Relaxed structures from a DFT study of Ta on Ba's site in BaTiO3 (P4mm)

They can include metastable forms and reference structures, such as a clean host or a free molecule. Learned potentials proposed many of the starting structures, and made any amorphous part.

A periodic cell (Ba11O36TaTi12, charge +3), relaxed in r2SCAN:
60
Lattice="-3.972 -7.944 -4.1134 3.972 -7.944 4.1134 -7.944 3.972 4.1134" pbc="T T T"
Ti -5.847 -6.028 -2.186
Ti -2.119 -9.779 -2.025
O -5.961 -7.924 -2.004
O -8.001 -5.949 -1.979
O -3.97 -5.914 -1.961
O -3.983 -9.967 -1.827
O -1.965 -7.918 -1.787
Ba -0.019 -11.932 -0.018
Ba -4.004 -7.899 0.003
Ba -7.955 -3.986 -0.041
Ba -3.966 -3.973 -0.024
O -1.98 -13.858 0.125
O -1.984 -9.943 0.082
O -5.98 -5.971 0.125
O -1.967 -5.925 0.116
O -5.966 -1.957 0.091
O -1.865 -2.004 0.121
O -6.032 -9.895 0.151
O -10.49 -5.351 0.185
Ti -5.91 -9.817 1.949
Ti -2.044 -5.982 1.942
Ti -6.05 -5.913 1.933
Ti -5.97 -2.017 1.907
Ti -1.949 -1.974 1.932
Ti -2.001 -9.953 1.951
O -9.888 -7.944 2.034
O -8.005 -5.929 2.015
Ti 1.942 -5.875 2.012
Ti -9.95 -2.069 1.962
O -1.977 -11.859 2.118
O -4.016 -9.946 2.108
O 0.054 -9.887 2.104
O -1.988 -7.962 2.084
O -3.972 -5.976 2.089
O 0.093 -6.032 2.11
O -5.977 -3.968 2.063
O -1.953 -3.986 2.118
O -7.949 -1.992 2.066
O -3.973 -1.97 2.053
O -5.996 0.022 2.15
O -6.03 -7.966 2.153
O -7.867 -10.204 2.354
Ba -3.98 -3.962 3.921
Ba -3.994 -7.958 4.067
Ba 0.092 -7.987 4.068
Ba -0.002 -3.984 4.096
Ba -7.929 -3.944 4.115
Ba -7.94 -0.006 4.11
Ba -3.989 -0.003 4.071
O -6.098 -10.208 4.241
O -1.959 -6.023 4.156
O -5.951 -5.902 4.252
O -5.878 -2.056 4.302
Ti -1.87 -6.098 5.935
Ti -6.025 -6.049 6.074
O -5.904 -7.927 6.164
O -2.138 -4.014 6.182
O -3.9 -5.793 6.258
O -5.591 -4.037 6.545
Ta -3.71 -4.124 7.283

A periodic cell (Ba11O36TaTi12, charge +3), relaxed in r2SCAN:
60
Lattice="-3.972 -7.944 -4.1134 3.972 -7.944 4.1134 -7.944 3.972 4.1134" pbc="T T T"
O -1.958 -7.981 -2.003
Ti -5.763 -6.034 -2.036
O -1.967 -3.954 -1.995
O -3.936 -9.986 -1.885
O -3.912 -5.971 -1.846
O -5.967 -7.986 -1.726
Ba -0.062 -3.92 -0.056
Ba -3.935 -7.987 0.048
Ba -7.988 -4.035 -0.041
Ba -3.978 -3.975 -0.003
O -5.952 -5.973 0.073
O -1.939 -6.003 0.114
O -5.97 -2.045 0.071
O -1.592 -1.462 0.132
O -1.495 -14.535 0.191
O -5.983 -10.077 0.185
O -1.963 -9.977 0.154
Ti -6.037 -5.97 1.936
Ti -10.027 -5.919 1.935
Ti -2.038 -5.9 1.925
Ti -9.95 -2.103 1.931
Ti -6.033 -2.029 1.909
O -1.958 -12.093 2.002
Ti -5.927 -9.93 2.003
Ti -1.969 -9.918 1.976
O -1.953 -3.998 1.999
O -3.881 -1.973 1.987
Ti -1.927 -1.831 1.983
O -4.036 -10.071 2.129
O 0.029 -9.949 2.137
O -6.014 -8.039 2.077
O -1.997 -8.045 2.127
O -7.916 -6 2.077
O -3.952 -6.003 2.073
O 0.041 -6.032 2.139
O 1.991 -4.054 2.135
O -5.964 -3.992 2.073
O -7.937 -2.012 2.058
O -6.037 0.02 2.058
Ba -3.962 -3.971 3.91
Ba -7.994 -8.038 4.056
Ba -3.97 -7.972 4.053
Ba -0.018 -7.943 4.108
O -5.977 -6.027 4.143
Ba -7.973 -4.004 4.061
Ba 0.005 -4.006 4.09
O -5.982 -1.964 4.12
Ba -4.003 -0.018 4.087
O -6.017 -9.928 4.249
O -6.014 1.913 4.246
O -2.045 -5.883 4.274
Ti -6.049 -6.115 5.945
Ti -6.075 -1.893 5.919
Ti -1.946 -6.03 6.102
O -5.86 -3.988 6.13
O -0.08 -5.957 6.172
O -4.103 -5.773 6.32
O -4.091 -2.221 6.3
O -2.424 -3.999 6.605
Ta -4.356 -3.977 7.313

A periodic cell (Ba25O78TaTi26, charge +3), relaxed in r2SCAN:
130
Lattice="11.9159 3.972 0 0 11.9159 -4.1134 3.972 0 12.3402" pbc="T T T"
O 5.953 13.887 -4.017
Ti 5.905 9.923 -2.16
Ti 9.894 10.027 -2.182
Ti 1.903 10.007 -2.147
O 9.959 11.92 -2.107
O 8.061 13.916 -2.119
Ti 9.994 14.077 -2.088
O 1.988 7.887 -1.996
O 5.969 7.908 -2.021
O 3.997 9.917 -2.011
O 7.975 9.91 -2.026
O 11.924 9.898 -2.012
O 2.012 11.905 -1.973
O 5.987 11.911 -2.013
O 11.948 13.862 -1.873
Ba 7.953 11.924 -0.07
Ba 3.963 3.959 -0.015
Ba 7.932 3.967 -0.015
Ba 3.959 7.926 -0.038
Ba 7.933 7.944 -0.033
Ba 11.901 7.91 -0.01
Ba 3.978 11.899 -0.039
Ba 11.917 11.89 -0.017
O 1.978 5.914 0.105
O 5.957 5.946 0.098
O 2 9.917 0.116
O 5.976 9.9 0.092
O 9.92 9.931 0.087
O 9.924 13.869 0.109
O 1.932 1.998 0.152
O 10.37 5.384 0.17
Ti 5.92 1.973 1.934
Ti 2.013 5.901 1.946
Ti 6.001 5.934 1.927
Ti 1.991 9.854 1.939
Ti 5.974 9.896 1.92
Ti 9.94 9.935 1.922
Ti 9.929 13.902 1.943
Ti 1.929 1.949 1.962
O 7.989 5.918 2.013
Ti 10.032 5.898 2.037
O 9.938 7.841 1.987
O 4.003 1.976 2.089
O 1.988 3.974 2.12
O 5.977 3.963 2.089
O 3.965 5.949 2.093
O 1.97 7.939 2.091
O 5.973 7.931 2.108
O 3.98 9.909 2.088
O 7.937 9.895 2.102
O 11.885 9.9 2.097
O 5.969 11.913 2.065
O 9.908 11.889 2.1
O 11.895 13.89 2.106
O 11.951 5.971 2.248
O 9.938 3.97 2.384
Ba 3.981 11.896 3.937
Ba 11.882 11.858 4.042
Ba 3.981 3.953 4.064
Ba 7.918 3.966 4.11
Ba 4.002 7.902 4.053
Ba 7.948 7.937 4.067
Ba 11.92 7.953 4.098
Ba 7.947 11.888 4.053
O 2.009 1.986 4.232
O 5.986 1.983 4.202
Ba 11.956 3.967 4.157
O 5.97 5.957 4.238
O 9.914 5.989 4.213
O 9.9 9.901 4.234
O 13.903 9.949 4.242
O 9.92 13.885 4.241
O 13.892 13.854 4.172
O 5.901 10.002 4.303
Ti 5.965 1.942 6.032
Ti 13.808 13.769 5.965
Ti 5.966 5.903 6.082
Ti 13.907 5.917 6.055
Ti 9.925 5.968 6.068
Ti 5.989 9.873 6.132
Ti 9.971 9.937 6.078
Ti 13.943 9.853 6.079
Ti 9.903 13.885 6.073
O 3.986 1.999 6.206
O 7.931 1.986 6.233
O 5.952 3.984 6.235
O 9.911 3.975 6.209
O 13.893 3.994 6.221
O 3.958 5.97 6.224
O 7.92 5.978 6.229
O 11.892 5.978 6.211
O 5.882 8.003 6.233
O 9.88 7.968 6.235
O 13.895 7.972 6.21
O 11.882 9.948 6.216
O 7.847 10.025 6.247
O 9.928 11.924 6.22
O 11.947 13.923 6.245
O 3.853 10.136 6.338
O 13.917 11.963 6.266
O 5.516 11.899 6.629
Ba 3.991 3.984 8.188
Ba 7.921 3.957 8.2
Ba 11.876 3.965 8.164
Ba 7.918 7.947 8.216
Ba 3.954 7.986 8.222
Ba 11.867 7.973 8.176
Ba 7.891 11.903 8.244
Ba 11.88 11.905 8.221
O 9.926 5.935 8.337
O 5.944 5.952 8.342
O 13.893 5.991 8.274
O 9.918 9.941 8.334
O 13.9 9.911 8.319
O 5.908 1.879 8.422
O 5.898 9.898 8.382
O 14.329 14.47 8.383
Ti 13.8 6.08 10.072
Ti 5.976 2.016 10.246
Ti 5.887 6.021 10.194
Ti 9.844 5.952 10.178
O 5.89 3.866 10.342
O 9.909 3.926 10.335
O 14.013 3.968 10.25
O 7.956 5.907 10.327
O 3.867 1.764 10.448
O 7.879 1.883 10.355
O 11.966 5.9 10.357
O 13.931 7.887 10.359
Ta 15.516 3.97 11.443

A periodic cell (Ba11O36TaTi12, charge +3), relaxed in r2SCAN:
60
Lattice="-3.972 -7.944 -4.1134 3.972 -7.944 4.1134 -7.944 3.972 4.1134" pbc="T T T"
Ti -5.802 -6.036 -2.119
O -7.985 -5.932 -1.993
O -5.962 -7.888 -1.833
O -3.967 -5.894 -1.847
O -3.887 -9.941 -1.72
O -1.953 -7.975 -1.745
Ba -3.891 -11.951 -0.013
Ba -7.952 -3.973 -0.046
Ba -3.91 -3.962 -0.012
O -5.975 -9.916 0.108
Ba -3.944 -7.916 0.081
O -5.953 -5.942 0.145
O -1.935 -5.93 0.099
O -5.934 -1.947 0.064
O -1.873 -13.959 0.164
O -1.898 -9.962 0.179
O -10.315 -5.554 0.177
O -1.274 -1.428 0.192
Ti -5.905 -9.877 1.907
Ti -1.98 -6.024 1.94
Ti -5.996 -5.88 1.946
Ti -5.855 -1.973 1.889
Ti -1.917 -10.003 1.994
Ti -9.958 -5.852 2.002
O -7.957 -5.942 2.035
O -1.909 -3.789 1.967
Ti -9.96 -2.173 1.985
O -8.073 -1.995 1.956
O -3.99 -1.92 1.983
Ti -1.716 -1.881 1.983
O -1.94 -11.87 2.142
O -4.019 -9.972 2.142
O 0.12 -9.855 2.148
O -9.854 -7.961 2.052
O -1.945 -7.895 2.097
O 0.106 -5.991 2.096
O -3.923 -5.935 2.088
O -5.961 -3.947 2.063
O -6.002 0.037 2.096
O -6.005 -8.021 2.166
Ba -3.906 -3.921 3.901
Ba -7.927 0.008 4.043
Ba -7.932 -8.013 4.087
Ba -3.939 -7.958 4.057
Ba 0.156 -7.947 4.08
O -1.926 -5.946 4.139
Ba -7.898 -3.943 4.098
Ba -3.971 0.029 4.073
O -5.928 -5.913 4.153
O -5.897 -1.996 4.215
O -6.441 -10.555 4.296
Ti -5.956 -6.016 5.95
Ti -1.865 -6.034 5.948
Ti -5.97 -1.915 6.046
O -5.903 -7.865 6.151
O -3.906 -5.768 6.226
O -2.165 -4.032 6.238
O -5.634 -3.978 6.356
O -3.93 -2.264 6.369
Ta -3.839 -4.097 7.37

A periodic cell (Ba11O36TaTi12, charge +3), relaxed in HSE06:
60
Lattice="-3.972 -7.944 -4.1134 3.972 -7.944 4.1134 -7.944 3.972 4.1134" pbc="T T T"
Ti -5.705 -6.045 -2.076
O -1.974 -11.998 -1.976
O -1.938 -7.977 -1.997
O -1.966 -3.941 -1.986
O -3.927 -9.983 -1.874
O -3.901 -5.977 -1.825
O -5.954 -7.987 -1.69
Ba -7.99 -4.05 -0.064
Ba -0.072 -3.911 -0.072
Ba -3.994 -3.979 0.001
Ba -3.933 -7.981 0.057
O -5.954 -5.975 0.105
O -1.925 -6.01 0.13
O -5.975 -2.054 0.101
O -1.489 -14.539 0.211
O -5.99 -10.099 0.223
O -1.963 -9.98 0.178
O -9.987 -6.043 0.158
O -1.595 -1.433 0.157
Ti -6.054 -5.965 1.916
Ti -10.048 -5.91 1.915
Ti -2.039 -5.871 1.907
Ti -9.94 -2.109 1.926
Ti -6.062 -2.037 1.9
O -1.943 -12.148 1.986
Ti -5.92 -9.931 1.994
Ti -1.968 -9.904 1.961
O -1.942 -4.011 1.986
O -3.84 -1.963 1.98
Ti -1.935 -1.79 1.957
O -6.052 0.022 2.047
O -4.042 -10.086 2.137
O 0.024 -9.959 2.14
O -6.011 -8.06 2.081
O -2 -8.078 2.127
O -7.895 -5.996 2.074
O -3.926 -6.005 2.074
O 0.056 -6.033 2.144
O -5.957 -3.987 2.085
O -7.932 -2.019 2.061
Ba -3.958 -3.965 3.874
Ba -7.993 -8.028 4.025
Ba -3.968 -7.971 4.031
Ba -7.971 -4.005 4.049
Ba -0.025 -7.945 4.093
Ba 0.003 -3.999 4.079
O -5.982 -1.948 4.137
Ba -4 -0.009 4.061
O -5.978 -6.039 4.164
O -6.011 -9.917 4.289
O -2.061 -5.876 4.287
Ti -6.06 -6.125 5.937
Ti -6.084 -1.872 5.91
Ti -1.948 -6.038 6.079
O -5.865 -3.978 6.122
O -0.129 -5.958 6.177
O -4.13 -5.754 6.343
O -4.105 -2.226 6.316
O -2.445 -4 6.619
Ta -4.363 -3.972 7.276

A periodic cell (Ba11O36TaTi12, charge +2, net moment 1 μB), relaxed in HSE06:
60
Lattice="-3.972 -7.944 -4.1134 3.972 -7.944 4.1134 -7.944 3.972 4.1134" pbc="T T T"
O -1.974 -12.016 -1.954
O -1.938 -7.988 -2.002
Ti -5.857 -6.013 -2.021
O -1.942 -3.947 -1.979
O -3.929 -9.989 -1.882
O -3.836 -5.939 -1.872
O -5.961 -8.003 -1.718
Ba -0.072 -3.92 -0.061
Ba -0.055 -12.04 -0.049
Ba -3.943 -7.964 0.03
Ba -8.012 -4.02 -0.04
Ba -3.999 -3.99 -0.009
O -5.986 -5.962 0.142
O -1.914 -6.023 0.136
O -5.965 -2.043 0.109
O -1.631 -1.484 0.123
O -5.972 -10.099 0.217
O -1.968 -9.965 0.165
O -9.977 -6.058 0.17
Ti -1.973 -9.95 1.949
Ti -6.068 -5.957 1.942
Ti -10.036 -5.905 1.929
Ti -2.042 -5.915 1.912
Ti -10.019 -2.096 1.918
Ti -6.082 -2.023 1.91
Ti -1.937 -1.807 1.939
O -1.952 -12.004 2.031
Ti -5.921 -9.92 1.997
O -1.933 -4.035 1.996
O -3.829 -1.981 1.985
O -4.034 -10.067 2.128
O 0.044 -9.95 2.135
O -6.016 -8.054 2.076
O -1.993 -8.054 2.138
O -7.921 -6.003 2.105
O -3.932 -6.009 2.07
O -5.957 -4.001 2.102
O -7.895 -2.017 2.07
O -6.032 0.027 2.06
O 0.069 -6.044 2.163
Ba -3.948 -3.963 3.879
Ba -3.962 -7.979 4.031
Ba -0.029 -7.949 4.093
Ba -7.978 -4.009 4.064
Ba -0.013 -3.994 4.076
O -5.982 -1.942 4.137
Ba -3.997 -0.015 4.072
O 2.539 -6.654 4.238
O -5.973 -6.062 4.16
O -5.98 -9.899 4.251
O -2.067 -5.876 4.291
Ti -6.043 -6.131 5.939
Ti -6.073 -1.886 5.916
Ti -1.969 -6.026 6.089
O -5.849 -4 6.064
O -0.146 -5.92 6.192
O -4.076 -2.217 6.248
O -4.109 -5.789 6.338
O -2.43 -3.998 6.62
Ta -4.375 -3.95 7.27

A periodic cell (Ba11O36TaTi12, charge +3), relaxed in DD-RSH-CAM:
60
Lattice="-3.972 -7.944 -4.1134 3.972 -7.944 4.1134 -7.944 3.972 4.1134" pbc="T T T"
Ti -5.673 -6.051 -2.071
O -1.936 -7.985 -2.003
O -1.964 -3.937 -2.001
O -3.926 -9.98 -1.877
O -3.882 -5.987 -1.819
O -5.94 -7.98 -1.688
Ba -7.982 -4.061 -0.069
Ba -0.078 -3.91 -0.075
Ba -3.992 -3.983 -0.005
Ba -3.921 -7.989 0.071
O -5.941 -5.981 0.118
O -1.923 -6.01 0.13
O -5.971 -2.052 0.105
O -1.48 -14.542 0.23
O -5.985 -10.097 0.249
O -1.965 -9.987 0.191
O -9.996 -6.041 0.158
O -1.604 -1.425 0.168
Ti -6.054 -5.963 1.918
Ti -10.051 -5.911 1.907
Ti -2.034 -5.869 1.898
Ti -9.934 -2.119 1.918
Ti -6.075 -2.033 1.897
O -1.938 -12.163 1.99
Ti -5.913 -9.926 2.008
Ti -1.959 -9.899 1.963
O -1.939 -4.02 1.986
O -3.821 -1.958 1.975
Ti -1.923 -1.779 1.95
O -4.039 -10.084 2.145
O 0.026 -9.961 2.136
O -6.007 -8.059 2.092
O -1.996 -8.082 2.128
O -7.893 -5.996 2.067
O -3.919 -5.998 2.071
O 0.056 -6.027 2.133
O 1.991 -4.059 2.12
O -5.954 -3.982 2.076
O -7.934 -2.026 2.056
O -6.063 0.018 2.05
Ba -3.945 -3.958 3.877
Ba -7.999 -8.028 4.025
Ba -3.962 -7.967 4.028
Ba -7.978 -4.009 4.047
Ba -0.036 -7.932 4.096
Ba 0.001 -3.998 4.083
O -5.986 -1.951 4.121
Ba -3.993 -0.007 4.055
O -5.981 -6.034 4.158
O -6.006 -9.922 4.288
O -2.071 -5.876 4.299
Ti -6.063 -6.127 5.922
Ti -6.089 -1.874 5.888
Ti -1.959 -6.042 6.084
O -5.879 -3.974 6.131
O -0.16 -5.957 6.189
O -4.154 -5.748 6.346
O -4.126 -2.224 6.317
O -2.461 -3.994 6.614
Ta -4.374 -3.966 7.276

A periodic cell (Ba11O36TaTi12, charge +2, net moment 1 μB), relaxed in DD-RSH-CAM:
60
Lattice="-3.972 -7.944 -4.1134 3.972 -7.944 4.1134 -7.944 3.972 4.1134" pbc="T T T"
O -1.939 -7.991 -2.007
Ti -5.843 -6.02 -2.017
O -1.943 -3.941 -1.993
O -3.929 -9.986 -1.888
O -3.822 -5.938 -1.869
O -5.954 -8.004 -1.72
Ba -0.06 -12.039 -0.053
Ba -0.076 -3.922 -0.066
Ba -3.94 -7.966 0.033
Ba -8.007 -4.025 -0.044
Ba -3.998 -3.991 -0.007
O -1.915 -6.024 0.142
O -5.964 -2.04 0.12
O -1.635 -1.483 0.129
O -5.968 -10.097 0.242
O -1.972 -9.967 0.175
O -9.979 -6.057 0.174
O -5.98 -5.966 0.159
Ti -1.972 -9.96 1.949
Ti -6.067 -5.957 1.949
Ti -10.035 -5.904 1.923
Ti -2.039 -5.922 1.908
Ti -10.013 -2.099 1.911
Ti -6.087 -2.024 1.913
Ti -1.927 -1.799 1.929
O -1.951 -11.993 2.036
Ti -5.918 -9.918 2.009
O -1.93 -4.043 1.997
O -3.818 -1.977 1.984
O -4.034 -10.063 2.135
O 0.046 -9.951 2.126
O -6.017 -8.054 2.086
O -1.99 -8.054 2.136
O -7.92 -6.001 2.101
O -3.927 -6.007 2.07
O 1.995 -4.075 2.149
O -5.958 -3.998 2.1
O -7.898 -2.021 2.067
O -6.038 0.026 2.063
O 0.073 -6.042 2.153
Ba -3.938 -3.958 3.869
Ba -3.957 -7.979 4.026
Ba -0.036 -7.95 4.09
Ba -7.983 -4.011 4.059
Ba -0.019 -3.99 4.071
O -5.984 -1.943 4.136
Ba -3.991 -0.016 4.065
O 2.537 -6.659 4.233
O -5.974 -6.057 4.158
O -5.982 -9.905 4.252
O -2.07 -5.878 4.308
Ti -6.045 -6.13 5.929
Ti -6.074 -1.885 5.908
Ti -1.974 -6.03 6.094
O -5.851 -3.999 6.067
O -0.161 -5.92 6.2
O -4.086 -2.22 6.248
O -4.122 -5.782 6.342
O -2.441 -3.996 6.615
Ta -4.381 -3.945 7.263
